Relaxed structures: Ti2WCu

One point defect at a time was put into Ti2WCu: W-on-Ti antisite; Ti-on-Cu antisite; O interstitial. The perfect cell has 32 atoms. Its lattice was held, and the atoms relaxed.

Ti2WCu (P4/mmm), relaxed in r2SCAN+rVV10:
{"group": "P4/mmm", "cell": {"a": 3.167, "c": 6.001}, "sites": [["Cu", "1d", 0.5, 0.5, 0.5], ["Ti", "2g", 0, 0, 0.247], ["W", "1c", 0.5, 0.5, 0]]}

A neutral W-on-Ti antisite in Ti2WCu (P4/mmm), 32-atom cell, relaxed in r2SCAN:
{"group": "I4mm", "cell": {"a": 8.981, "c": 12.05}, "sites": [["Cu", "8d", 0, 0.2472, 0.7508], ["Cu", "8d", 0, 0.248, 0.2491], ["Ti", "2a", 0, 0, 0.1246], ["Ti", "2a", 0, 0, 0.3782], ["Ti", "2a", 0, 0, 0.6259], ["Ti", "4b", 0, 0.5, 0.1235], ["Ti", "4b", 0, 0.5, 0.3758], ["Ti", "8c", 0.248, 0.248, 0.3763], ["Ti", "8c", 0.2496, 0.2496, 0.6233], ["W", "2a", 0, 0, 0.8802], ["W", "8d", 0, 0.2483, 0.9983], ["W", "8d", 0, 0.2508, 0.5004]]}

A neutral W-on-Ti antisite in Ti2WCu (P4/mmm), 32-atom cell, relaxed in PBEsol:
{"group": "I4mm", "cell": {"a": 8.925, "c": 11.926}, "sites": [["Cu", "8d", 0, 0.2479, 0.7506], ["Cu", "8d", 0, 0.2483, 0.2492], ["Ti", "2a", 0, 0, 0.1243], ["Ti", "2a", 0, 0, 0.3779], ["Ti", "2a", 0, 0, 0.6258], ["Ti", "4b", 0, 0.5, 0.1238], ["Ti", "4b", 0, 0.5, 0.3759], ["Ti", "8c", 0.2483, 0.2483, 0.3762], ["Ti", "8c", 0.2497, 0.2497, 0.6235], ["W", "2a", 0, 0, 0.8792], ["W", "8d", 0, 0.249, 0.9986], ["W", "8d", 0, 0.2506, 0.5003]]}

A neutral W-on-Ti antisite in Ti2WCu (P4/mmm), 32-atom cell, relaxed in r2SCAN+rVV10:
{"group": "I4mm", "cell": {"a": 8.957, "c": 12.001}, "sites": [["Cu", "8d", 0, 0.2475, 0.7508], ["Cu", "8d", 0, 0.2481, 0.2491], ["Ti", "2a", 0, 0, 0.125], ["Ti", "2a", 0, 0, 0.3778], ["Ti", "2a", 0, 0, 0.6262], ["Ti", "4b", 0, 0.5, 0.1238], ["Ti", "4b", 0, 0.5, 0.3754], ["Ti", "8c", 0.2481, 0.2481, 0.3759], ["Ti", "8c", 0.2496, 0.2496, 0.6237], ["W", "2a", 0, 0, 0.8797], ["W", "8d", 0, 0.2484, 0.9984], ["W", "8d", 0, 0.2508, 0.5003]]}

A neutral Ti-on-Cu antisite in Ti2WCu (P4/mmm), 32-atom cell, relaxed in r2SCAN:
{"group": "I4/mmm", "cell": {"a": 8.981, "c": 12.05}, "sites": [["Cu", "2b", 0, 0, 0.5], ["Cu", "4c", 0, 0.5, 0], ["Cu", "8h", 0.2469, 0.2469, 0], ["Ti", "2a", 0, 0, 0], ["Ti", "16n", 0, 0.2477, 0.3739], ["Ti", "16n", 0, 0.2561, 0.1273], ["W", "4d", 0, 0.5, 0.25], ["W", "4e", 0, 0, 0.242], ["W", "8f", 0.25, 0.25, 0.25]]}

A neutral Ti-on-Cu antisite in Ti2WCu (P4/mmm), 32-atom cell, relaxed in PBEsol:
{"group": "I4/mmm", "cell": {"a": 8.925, "c": 11.926}, "sites": [["Cu", "2b", 0, 0, 0.5], ["Cu", "4c", 0, 0.5, 0], ["Cu", "8h", 0.247, 0.247, 0], ["Ti", "2a", 0, 0, 0], ["Ti", "16n", 0, 0.2479, 0.3743], ["Ti", "16n", 0, 0.2557, 0.1272], ["W", "4d", 0, 0.5, 0.25], ["W", "4e", 0, 0, 0.2431], ["W", "8f", 0.25, 0.25, 0.25]]}

A neutral Ti-on-Cu antisite in Ti2WCu (P4/mmm), 32-atom cell, relaxed in r2SCAN+rVV10:
{"group": "I4/mmm", "cell": {"a": 8.957, "c": 12.001}, "sites": [["Cu", "2b", 0, 0, 0.5], ["Cu", "4c", 0, 0.5, 0], ["Cu", "8h", 0.2469, 0.2469, 0], ["Ti", "2a", 0, 0, 0], ["Ti", "16n", 0, 0.2477, 0.3743], ["Ti", "16n", 0, 0.2561, 0.127], ["W", "4d", 0, 0.5, 0.25], ["W", "4e", 0, 0, 0.2423], ["W", "8f", 0.25, 0.25, 0.25]]}

A neutral O interstitial in Ti2WCu (P4/mmm), 32-atom cell, relaxed in r2SCAN:
{"group": "Fmmm", "cell": {"a": 12.05, "b": 12.701, "c": 12.701}, "sites": [["Cu", "8i", 0, 0, 0.154], ["Cu", "8i", 0, 0, 0.3693], ["Cu", "16m", 0, 0.2475, 0.1193], ["O", "4a", 0, 0, 0], ["Ti", "16o", 0.1234, 0.1162, 0], ["Ti", "16o", 0.1266, 0.125, 0.5], ["Ti", "32p", 0.128, 0.1288, 0.2535], ["W", "16j", 0.25, 0.25, 0.1226], ["W", "16n", 0.2487, 0, 0.3726]]}

A neutral O interstitial in Ti2WCu (P4/mmm), 32-atom cell, relaxed in PBEsol:
{"group": "Fmmm", "cell": {"a": 11.926, "b": 12.621, "c": 12.621}, "sites": [["Cu", "8i", 0, 0, 0.1543], ["Cu", "8i", 0, 0, 0.37], ["Cu", "16m", 0, 0.2472, 0.1196], ["O", "4a", 0, 0, 0], ["Ti", "16o", 0.1233, 0.1163, 0], ["Ti", "16o", 0.1264, 0.125, 0.5], ["Ti", "32p", 0.1278, 0.1287, 0.2535], ["W", "16j", 0.25, 0.25, 0.1227], ["W", "16n", 0.2485, 0, 0.3726]]}

A neutral O interstitial in Ti2WCu (P4/mmm), 32-atom cell, relaxed in r2SCAN+rVV10:
{"group": "Fmmm", "cell": {"a": 12.001, "b": 12.667, "c": 12.667}, "sites": [["Cu", "8i", 0, 0, 0.1539], ["Cu", "8i", 0, 0, 0.3694], ["Cu", "16m", 0, 0.2474, 0.1192], ["O", "4a", 0, 0, 0], ["Ti", "16o", 0.1233, 0.1163, 0], ["Ti", "16o", 0.1262, 0.125, 0.5], ["Ti", "32p", 0.1276, 0.1288, 0.2535], ["W", "16j", 0.25, 0.25, 0.1226], ["W", "16n", 0.2486, 0, 0.3725]]}
